Tl2TeS4 (C2/m)

Tl2TeS4 was built from In2Te5 (C2/m) by replacing 80% of the Te by S in an ordered pattern, then replacing In by Tl.

Method
Structure relaxed by r2SCAN+D3(BJ) in the program VASP. Relaxed separately: the hybrid HSE06+D3 (VASP) and rev-vdW-DF2 (VASP).

Computing times, on virtual CPUs of a shared Intel Xeon server
Method | k-points | One run
r2SCAN+D3(BJ) (VASP) | 6×6×6 | not given
r2SCAN+D3(BJ) (GPAW) | 6×6×6 | 10 min on 8 CPUs
rev-vdW-DF2 (VASP) | 6×6×6 | not given
r2SCAN+D4 (VASP) | 6×6×6 | not given
HSE06+D3 (VASP) | 3×3×3 | not given
MN12-SX (VASP) | 4×4×4 | not given
One run is the wall time to compute the 7-atom cell from scratch, at fixed geometry with those k-points, plus any analysis of its bands, orbitals and charges, which differs between methods. Semilocal runs correct the energies, forces and stresses of HSE06+D3 (VASP) for a coarse k-mesh, and a single run's time leaves them out.

A machine-learned potential finds that this structure, once disturbed, distorts and gains at least 17 meV per atom. Spin-orbit coupling is left out of the properties listed below, though the crystal holds Te and Tl. The formation energy's elemental references include the S8 molecule. HSE06+D3 (VASP): In tests on layered crystals, this functional mostly had a layer's own lattice within 1%, but put the layers 2 to 3% too far apart. The HSE06+D3 k-mesh is coarse, which can put its gap about 0.1 eV off.

Structure
The crystal is monoclinic (C2/m). Its primitive cell in extended XYZ format, in Å:
7
Lattice="0 -3.9061 0 -6.0306 1.9531 0.0561 -0.8228 1.9531 -7.8931" pbc="T T T"
Tl -5.15 0 -3.088
Tl -1.703 0 -4.748
Te 0 0 0
S -1.828 -1.953 -3.084
S -5.025 1.953 -4.753
S -2.517 0 -7.076
S -4.336 0 -0.761

Properties
Method | Band gap (eV) | Formation energy (eV/atom) | Volume per atom (Å³) | Bulk modulus (GPa)
r2SCAN+D3(BJ) | 0.62 | −0.136 | 26.59 | 20
HSE06+D3 | 1.34 | n/a | 28.06 | n/a
rev-vdW-DF2 | 0.20 | −0.098 | 26.49 | 20

In r2SCAN+D3(BJ) the gap is indirect; the valence edge is mainly Te p and S p; the conduction edge is mainly S p and Tl s. BEEF-vdW in the program VASP disagrees on the volume per atom, giving 30.69 Å³. LDA in the program GPAW disagrees on the volume per atom, giving 24.50 Å³.

Stability
At 0 K, rev-vdW-DF2 finds it unstable, with imaginary vibration at the zone centre (down to 76i cm⁻¹).